Orthorhombic Zr4C2NO from first principles

Zr4C2NO was modelled from Zr4C3O (Cmmm) by replacing 33.3% of the C by N in an ordered pattern.

The geometry is from r2SCAN (500 eV cutoff) under symmetry constraints. Values from the hybrid HSE06 and PBEsol follow a separate relaxation.

Computing times, on virtual CPUs of a shared AMD EPYC server
Method | k-points | One run
r2SCAN | 7×7×11 | 66 s on 1 CPU
PBEsol | 7×7×11 | 34 s on 1 CPU
r2SCAN (second run) | 7×7×11 | 39 s on 1 CPU
HSE06 | 6×6×9 | 46 s on 4 CPUs
One run is the wall time to compute the 8-atom cell from scratch, at fixed geometry with those k-points, plus any analysis of its bands, orbitals and charges, which differs between methods.

The formation energy's elemental references include diamond-cubic C. HSE06 tends to make a metal's bands too wide and its moments too large, so a GGA is often nearer to measurement. The density of states is a broadened average over interpolated bands, and can be 20% or more from the value at the Fermi level itself.

data_Zr4C2NO
_symmetry_space_group_name_H-M 'Cmmm'
_symmetry_Int_Tables_number 65
_cell_length_a 6.593
_cell_length_b 9.28
_cell_length_c 3.284
_cell_angle_alpha 90
_cell_angle_beta 90
_cell_angle_gamma 90
loop_
_atom_site_label
_atom_site_fract_x
_atom_site_fract_y
_atom_site_fract_z
N1 0 0.5 0.5
C1 0.25 0.25 0
O1 0 0 0.5
Zr1 0.2626 0 0
Zr2 0 0.2533 0.5

Formation energy (eV/atom): r2SCAN gives −1.767, HSE06 gives −1.688, PBEsol gives −1.684
Volume per atom (Å³): r2SCAN gives 12.56, HSE06 gives 12.38, PBEsol gives 12.25
Bulk modulus (GPa): r2SCAN gives 234, HSE06 gives 242, PBEsol gives 241
Density of states within 0.4 eV of E_F (states/eV per atom): r2SCAN gives 0.27, HSE06 gives 0.23, PBEsol gives 0.28
Shear modulus (GPa): r2SCAN gives 159, HSE06 gives 169, PBEsol gives 159

It has no band gap in r2SCAN, and the states at the Fermi level are mainly Zr d. It has none in HSE06 either. The machine-learned potential SevenNet-0 disagrees on the shear modulus, giving 103 GPa.

At 0 K, PBEsol finds no imaginary vibration at the zone centre. Its r2SCAN energy of mixing from Zr4C3O and Zr4N3O in the Cmmm structure is −9 meV/atom.